Relaxed structures: Mg2GaAl3O8

One point defect at a time was put into Mg2GaAl3O8: O vacancy (site 1 of 8); O vacancy (site 2 of 8). The perfect cell has 28 atoms. Its lattice was held, and the atoms relaxed.

A neutral O vacancy (site 1 of 8) in Mg2GaAl3O8 (Cm), 28-atom cell, relaxed in PBEsol (VASP):
27
Lattice="0 6.2264 0 0.5966 3.1132 -5.3597 -8.4377 -1.5566 -0.0353" pbc="T T T"
O -4.888 4.667 -5.12
O -4.947 7.786 -5.127
Mg -2.283 4.675 -4.788
Mg -2.096 7.776 -4.767
O -0.316 4.669 -4.568
O -7.095 1.509 -3.53
O -7.089 4.717 -3.533
Ga -5.05 1.554 -3.295
Ga -5.074 4.672 -3.288
O -3.111 1.561 -3.085
O -3.119 4.665 -3.061
Al -8.066 3.108 -2.704
Al -8.024 0.002 -2.646
O -5.272 3.11 -2.347
O -5.197 6.229 -2.336
Mg -2.574 3.113 -2.079
Mg -2.576 6.227 -2.081
O -0.614 3.11 -1.869
O -0.606 6.229 -1.865
O -7.31 0.01 -0.812
O -7.362 3.105 -0.767
Al -5.325 -0.006 -0.582
Al -5.369 3.117 -0.584
O -3.462 -0.023 -0.363
O -3.49 3.135 -0.378
Al -8.293 -1.515 -0.05
Al -8.316 1.522 -0.05

A neutral O vacancy (site 2 of 8) in Mg2GaAl3O8 (Cm), 28-atom cell, relaxed in PBEsol (VASP):
27
Lattice="0 6.2264 0 0.5966 3.1132 -5.3597 -8.4377 -1.5566 -0.0353" pbc="T T T"
O -4.951 4.706 -5.109
O -4.7 7.753 -4.959
Mg -2.34 7.821 -4.865
Mg -2.229 4.668 -4.754
O -0.204 7.781 -4.688
O -0.337 4.4 -4.398
O -7.082 4.59 -3.517
Ga -5.956 1.532 -3.382
Ga -5.12 4.65 -3.248
O -3.134 4.708 -3.079
O -2.164 1.604 -3.004
Al -0.324 7.72 -2.799
Al -8.093 3.192 -2.677
O -4.995 2.967 -2.401
O -5.101 6.323 -2.355
Mg -2.569 3.193 -2.096
Mg -2.853 6.315 -2.137
O -0.46 3.151 -1.836
O -0.692 6.142 -1.825
O -7.191 3.211 -0.878
O -7.289 -0.053 -0.612
Al -5.274 3.129 -0.609
Al -5.398 -0.018 -0.544
O -3.503 0.064 -0.366
O -3.386 3.088 -0.386
Al -8.049 1.633 -0.065
Al -8.363 4.691 -0.115
